Crystal record: Au3AgIn3Sb2 (C2221)

This crystal was built from Au3AgIn3Sb2 (I-4m2; itself made from AuIn2 by substitution) by rearranging the Ag and Sb atoms into a pattern of space group C2221.

Method
Structure relaxed by r2SCAN in our DFT code. Relaxed separately: PBEsol (our DFT code) and the machine-learned potential PET-OMAD-S.

Computing times, on virtual CPUs of a shared AMD EPYC server
Method | k-points | One run
r2SCAN (our DFT code) | 5×5×5 | 3 min on 2 CPUs
r2SCAN (VASP) | 5×5×5 | not given
PBEsol (our DFT code) | 5×5×5 | 2.1 min on 2 CPUs
r2SCAN (our DFT code, second run) | 5×5×5 | 3.4 min on 6 CPUs
HSE06 (our DFT code) | 5×5×5 | 2.4 min on 16 CPUs
PET-OMAD-S | n/a | under 1 s on 1 CPU
One run is the wall time to compute the 18-atom cell from scratch, at fixed geometry with those k-points, plus any analysis of its bands, orbitals and charges, which differs between methods.

The density of states is a broadened average over interpolated bands, and can be 20% or more from the value at the Fermi level itself.

Structure
Orthorhombic, C2221 (No. 20), with a = 6.667 Å, b = 19.657 Å, c = 6.598 Å
Ag 4b (0, 0.5849, 1/4)
Sb 4b (0, 0.0820, 3/4), 4b (0, 0.2517, 1/4)
In 4b (0, 0.0855, 1/4), 4b (0, 0.4267, 1/4), 4b (0, 0.7364, 1/4)
Au 8c (0.256, 0.3348, 0.015), 4a (0.244, 0, 0)

Properties
Method | Formation energy (eV/atom) | Volume per atom (Å³) | Density of states within 0.4 eV of E_F (states/eV per atom)
r2SCAN | −0.127 | 24.02 | 0.33
PBEsol | −0.110 | 23.46 | 0.35
PET-OMAD-S | −0.112 | 23.36 | n/a

It has no band gap in r2SCAN. It has none in HSE06 either.

Stability
At 0 K, PET-OMAD-S finds a vibration that is very soft or unstable.